Computed properties of Zn3CdGe4N8 (P1)

This crystal was modelled from ZnGeN2 (Pna21) by replacing 25% of the Zn by Cd in an ordered pattern.

How was it computed?
The geometry is from HSE06 (VASP, 520 eV cutoff). Values from r2SCAN (VASP) and the machine-learned potential SevenNet-0 follow a separate relaxation.

Computing times, on virtual CPUs of a shared Intel Xeon server
Method | k-points | One run
HSE06 (VASP) | 3×2×3 | 13 min on 16 CPUs
r2SCAN (VASP) | 5×4×5 | 4.5 min on 12 CPUs
G0W0@r2SCAN (VASP) | 3×2×3 | 30 min on 16 CPUs
evGW0@PBEsol (VASP) | 2×2×2 | 17 min on 16 CPUs
SevenNet-0 | n/a | under 1 s on 1 CPU
One run is the wall time to compute the 16-atom cell from scratch, at fixed geometry with those k-points, plus any analysis of its bands, orbitals and charges, which differs between methods. Semilocal runs correct the energies, forces and stresses of HSE06 (VASP) for a coarse k-mesh, and a single run's time leaves them out.

The HSE06 k-mesh is coarse, which can put its gap about 0.1 eV off.

What does the calculation predict?
Property | HSE06 | r2SCAN | SevenNet-0
Band gap (eV) | 3.02 | 2.01 | n/a
Formation energy (eV/atom) | −0.221 | −0.294 | −0.165
Volume per atom (Å³) | 11.81 | 11.84 | 12.21
Bulk modulus (GPa) | n/a | n/a | 156

In HSE06 the gap is direct; the valence edge is mainly N p. The self-consistent evGW0@PBEsol in the program VASP gives a band gap of 2.90 eV.

What is known of its stability?
At 0 K, SevenNet-0 finds no imaginary vibration in a supercell of 32 atoms. Its HSE06 energy of mixing from ZnGeN2 and CdGeN2 in the Pna21 structure is +16 meV/atom.

Where are the atoms?
The crystal is triclinic (P1). Its primitive cell in fractional coordinates:
a, b, c = 5.5, 6.551, 5.245 Å; α, β, γ = 89.96°, 89.89°, 90.01°
N 0.0651 0.6075 0.354
N 0.9239 0.4062 0.8516
N 0.4638 0.1084 0.8519
N 0.5633 0.8915 0.3536
N 0.1005 0.1425 0.425
N 0.8916 0.8428 0.8874
N 0.3955 0.6431 0.8919
N 0.6001 0.3587 0.391
Cd 0.0817 0.1236 0
Zn 0.9134 0.8712 0.4989
Zn 0.4148 0.625 0.4972
Zn 0.5828 0.3797 0.9983
Ge 0.0735 0.6252 0.9988
Ge 0.9228 0.3786 0.5014
Ge 0.4316 0.1259 0.501
Ge 0.5754 0.8702 0.998